Relaxed structures: Sr2RuO4

In Sr2RuO4, one Ru atom in 5 was replaced by Fe, Sb or Bi. All runs used one cell of 35 atoms, in which the atoms and the lattice relaxed.

Sr2RuO4 (I4/mmm), relaxed in r2SCAN+rVV10 (our DFT code):
{"group": "I4/mmm", "cell": {"a": 3.84, "c": 12.748}, "sites": [["O", "4c", 0, 0.5, 0], ["O", "4e", 0, 0, 0.1625], ["Ru", "2a", 0, 0, 0], ["Sr", "4e", 0, 0, 0.3527]]}

Sr2RuO4 (I4/mmm), relaxed in HSE06 (our DFT code):
{"group": "I4/mmm", "cell": {"a": 3.823, "c": 12.826}, "sites": [["O", "4c", 0, 0.5, 0], ["O", "4e", 0, 0, 0.1616], ["Ru", "2a", 0, 0, 0], ["Sr", "4e", 0, 0, 0.3517]]}

Sr2RuO4 (I4/mmm), relaxed in optB88-vdW (CP2K):
{"group": "I4/mmm", "cell": {"a": 3.888, "c": 12.928}, "sites": [["O", "4c", 0, 0.5, 0], ["O", "4e", 0, 0, 0.1627], ["Ru", "2a", 0, 0, 0], ["Sr", "4e", 0, 0, 0.3524]]}

Fe substituting for Ru in Sr2RuO4 (I4/mmm), 1 in 5, spin-polarized, relaxed in r2SCAN (our DFT code):
{"group": "I4/m", "cell": {"a": 8.715, "c": 12.633}, "sites": [["Fe", "2a", 0, 0, 0], ["O", "4c", 0, 0.5, 0], ["O", "4e", 0, 0, 0.1627], ["O", "8h", 0.0991, 0.2032, 0], ["O", "8h", 0.1006, 0.201, 0.5], ["O", "16i", 0.1017, 0.7012, 0.3394], ["Ru", "8h", 0.1006, 0.6989, 0.5], ["Sr", "4e", 0, 0, 0.3546], ["Sr", "16i", 0.0987, 0.7044, 0.1453]]}

Fe substituting for Ru in Sr2RuO4 (I4/mmm), 1 in 5, spin-polarized, relaxed in PBEsol (our DFT code):
{"group": "I4/m", "cell": {"a": 8.557, "c": 12.697}, "sites": [["Fe", "2a", 0, 0, 0], ["O", "4c", 0, 0.5, 0], ["O", "4e", 0, 0, 0.1662], ["O", "8h", 0.1, 0.2019, 0], ["O", "8h", 0.1044, 0.1977, 0.5], ["O", "16i", 0.1001, 0.6986, 0.3385], ["Ru", "8h", 0.0968, 0.6986, 0.5], ["Sr", "4e", 0, 0, 0.3534], ["Sr", "16i", 0.0979, 0.7064, 0.1473]]}

Fe substituting for Ru in Sr2RuO4 (I4/mmm), 1 in 5, spin-polarized, relaxed in r2SCAN+rVV10 (our DFT code):
{"group": "I4/m", "cell": {"a": 8.685, "c": 12.594}, "sites": [["Fe", "2a", 0, 0, 0], ["O", "4c", 0, 0.5, 0], ["O", "4e", 0, 0, 0.1631], ["O", "8h", 0.0991, 0.2029, 0], ["O", "8h", 0.1006, 0.2011, 0.5], ["O", "16i", 0.1016, 0.7011, 0.3391], ["Ru", "8h", 0.1007, 0.6989, 0.5], ["Sr", "4e", 0, 0, 0.3546], ["Sr", "16i", 0.0985, 0.7043, 0.1454]]}

Fe substituting for Ru in Sr2RuO4 (I4/mmm), 1 in 5, spin-polarized, relaxed in HSE06 (our DFT code) (doubtful):
{"group": "I4/m", "cell": {"a": 8.666, "c": 12.64}, "sites": [["Fe", "2a", 0, 0, 0], ["O", "4c", 0, 0.5, 0], ["O", "4e", 0, 0, 0.1619], ["O", "8h", 0.0988, 0.2054, 0], ["O", "8h", 0.1007, 0.201, 0.5], ["O", "16i", 0.1014, 0.7018, 0.34], ["Ru", "8h", 0.0989, 0.6992, 0.5], ["Sr", "4e", 0, 0, 0.3536], ["Sr", "16i", 0.0991, 0.7048, 0.146]]}

Sb substituting for Ru in Sr2RuO4 (I4/mmm), 1 in 5, relaxed in r2SCAN (our DFT code):
{"group": "I4/m", "cell": {"a": 8.703, "c": 12.743}, "sites": [["O", "4c", 0, 0.5, 0], ["O", "4e", 0, 0, 0.1565], ["O", "8h", 0.0933, 0.2025, 0], ["O", "8h", 0.107, 0.196, 0.5], ["O", "16i", 0.0962, 0.7005, 0.3366], ["Ru", "8h", 0.0916, 0.6984, 0.5], ["Sb", "2a", 0, 0, 0], ["Sr", "4e", 0, 0, 0.3542], ["Sr", "16i", 0.1062, 0.6951, 0.1472]]}

Sb substituting for Ru in Sr2RuO4 (I4/mmm), 1 in 5, relaxed in PBEsol (our DFT code):
{"group": "I4/m", "cell": {"a": 8.666, "c": 12.629}, "sites": [["O", "4c", 0, 0.5, 0], ["O", "4e", 0, 0, 0.1579], ["O", "8h", 0.0938, 0.2041, 0], ["O", "8h", 0.1065, 0.1961, 0.5], ["O", "16i", 0.0962, 0.7005, 0.3363], ["Ru", "8h", 0.0914, 0.6991, 0.5], ["Sb", "2a", 0, 0, 0], ["Sr", "4e", 0, 0, 0.3542], ["Sr", "16i", 0.1062, 0.6942, 0.1472]]}

Sb substituting for Ru in Sr2RuO4 (I4/mmm), 1 in 5, relaxed in r2SCAN+rVV10 (our DFT code):
{"group": "I4/m", "cell": {"a": 8.676, "c": 12.699}, "sites": [["O", "4c", 0, 0.5, 0], ["O", "4e", 0, 0, 0.157], ["O", "8h", 0.0934, 0.2026, 0], ["O", "8h", 0.107, 0.1961, 0.5], ["O", "16i", 0.0964, 0.7004, 0.3364], ["Ru", "8h", 0.0916, 0.6985, 0.5], ["Sb", "2a", 0, 0, 0], ["Sr", "4e", 0, 0, 0.3541], ["Sr", "16i", 0.106, 0.6951, 0.1471]]}

Sb substituting for Ru in Sr2RuO4 (I4/mmm), 1 in 5, relaxed in HSE06 (our DFT code):
{"group": "I4/m", "cell": {"a": 8.666, "c": 12.738}, "sites": [["O", "4c", 0, 0.5, 0], ["O", "4e", 0, 0, 0.1564], ["O", "8h", 0.0859, 0.2059, 0], ["O", "8h", 0.111, 0.1953, 0.5], ["O", "16i", 0.0947, 0.7009, 0.3375], ["Ru", "8h", 0.0893, 0.6945, 0.5], ["Sb", "2a", 0, 0, 0], ["Sr", "4e", 0, 0, 0.356], ["Sr", "16i", 0.1091, 0.6973, 0.1481]]}

Bi substituting for Ru in Sr2RuO4 (I4/mmm), 1 in 5, relaxed in r2SCAN (our DFT code):
{"group": "P-1", "cell": {"a": 8.755, "b": 8.802, "c": 8.915, "alpha": 119.57, "beta": 119.23, "gamma": 90.13}, "sites": [["Bi", "1e", 0.5, 0.5, 0], ["O", "1c", 0, 0.5, 0], ["O", "1d", 0.5, 0, 0], ["O", "2i", 0.0534, 0.4672, 0.3185], ["O", "2i", 0.1143, 0.2009, 0.0136], ["O", "2i", 0.1272, 0.9207, 0.6744], ["O", "2i", 0.2007, 0.8975, 0.0113], ["O", "2i", 0.2444, 0.8761, 0.3308], ["O", "2i", 0.3183, 0.629, 0.0618], ["O", "2i", 0.3255, 0.3703, 0.671], ["O", "2i", 0.3706, 0.2602, 0.9423], ["O", "2i", 0.4713, 0.2655, 0.3243], ["Ru", "2i", 0.0929, 0.7007, 0.0054], ["Ru", "2i", 0.3002, 0.0896, 0.9975], ["Sr", "2i", 0.0432, 0.2473, 0.7009], ["Sr", "2i", 0.1394, 0.1438, 0.2885], ["Sr", "2i", 0.2407, 0.659, 0.7021], ["Sr", "2i", 0.3422, 0.5339, 0.298], ["Sr", "2i", 0.4598, 0.0371, 0.7019]]}

Bi substituting for Ru in Sr2RuO4 (I4/mmm), 1 in 5, relaxed in PBEsol (our DFT code):
{"group": "P-1", "cell": {"a": 8.734, "b": 8.803, "c": 8.87, "alpha": 119.65, "beta": 119.27, "gamma": 90.16}, "sites": [["Bi", "1e", 0.5, 0.5, 0], ["O", "1c", 0, 0.5, 0], ["O", "1d", 0.5, 0, 0], ["O", "2i", 0.0481, 0.4674, 0.3145], ["O", "2i", 0.116, 0.2015, 0.0181], ["O", "2i", 0.1275, 0.9148, 0.6755], ["O", "2i", 0.2028, 0.9005, 0.0174], ["O", "2i", 0.2366, 0.8768, 0.3315], ["O", "2i", 0.316, 0.6393, 0.0689], ["O", "2i", 0.322, 0.3675, 0.6555], ["O", "2i", 0.3612, 0.2526, 0.9379], ["O", "2i", 0.4744, 0.2659, 0.3226], ["Ru", "2i", 0.0923, 0.7031, 0.0067], ["Ru", "2i", 0.298, 0.0879, 0.9969], ["Sr", "2i", 0.0426, 0.2524, 0.6993], ["Sr", "2i", 0.1375, 0.1424, 0.288], ["Sr", "2i", 0.2423, 0.6555, 0.7003], ["Sr", "2i", 0.3467, 0.5343, 0.2986], ["Sr", "2i", 0.4548, 0.035, 0.7014]]}

Bi substituting for Ru in Sr2RuO4 (I4/mmm), 1 in 5, relaxed in r2SCAN+rVV10 (our DFT code):
{"group": "P-1", "cell": {"a": 8.727, "b": 8.77, "c": 8.881, "alpha": 119.58, "beta": 119.26, "gamma": 90.12}, "sites": [["Bi", "1e", 0.5, 0.5, 0], ["O", "1c", 0, 0.5, 0], ["O", "1d", 0.5, 0, 0], ["O", "2i", 0.0543, 0.4672, 0.3198], ["O", "2i", 0.1137, 0.2004, 0.0127], ["O", "2i", 0.1276, 0.9212, 0.6739], ["O", "2i", 0.2005, 0.8973, 0.0108], ["O", "2i", 0.2456, 0.8753, 0.331], ["O", "2i", 0.3177, 0.6275, 0.0597], ["O", "2i", 0.3257, 0.3691, 0.671], ["O", "2i", 0.3721, 0.2615, 0.9444], ["O", "2i", 0.4709, 0.2656, 0.3249], ["Ru", "2i", 0.0928, 0.7007, 0.0052], ["Ru", "2i", 0.3002, 0.0896, 0.9977], ["Sr", "2i", 0.0436, 0.2475, 0.7014], ["Sr", "2i", 0.1396, 0.1442, 0.2886], ["Sr", "2i", 0.2412, 0.6591, 0.7028], ["Sr", "2i", 0.3421, 0.5343, 0.2979], ["Sr", "2i", 0.4594, 0.0373, 0.7018]]}

Bi substituting for Ru in Sr2RuO4 (I4/mmm), 1 in 5, relaxed in optB88-vdW (CP2K):
{"group": "P-1", "cell": {"a": 8.869, "b": 8.94, "c": 9.024, "alpha": 119.57, "beta": 119.25, "gamma": 90.12}, "sites": [["Bi", "1e", 0.5, 0.5, 0], ["O", "1c", 0, 0.5, 0], ["O", "1d", 0.5, 0, 0], ["O", "2i", 0.0473, 0.4671, 0.3136], ["O", "2i", 0.1158, 0.2024, 0.0187], ["O", "2i", 0.127, 0.9155, 0.6754], ["O", "2i", 0.2028, 0.9007, 0.0168], ["O", "2i", 0.2366, 0.878, 0.3319], ["O", "2i", 0.3171, 0.6409, 0.0726], ["O", "2i", 0.3212, 0.3685, 0.6549], ["O", "2i", 0.3601, 0.2512, 0.9357], ["O", "2i", 0.474, 0.2654, 0.3224], ["Ru", "2i", 0.0932, 0.7032, 0.0068], ["Ru", "2i", 0.2974, 0.0884, 0.9965], ["Sr", "2i", 0.0426, 0.2502, 0.6987], ["Sr", "2i", 0.1388, 0.1437, 0.2894], ["Sr", "2i", 0.242, 0.656, 0.6998], ["Sr", "2i", 0.3462, 0.5352, 0.2994], ["Sr", "2i", 0.4552, 0.0349, 0.7009]]}
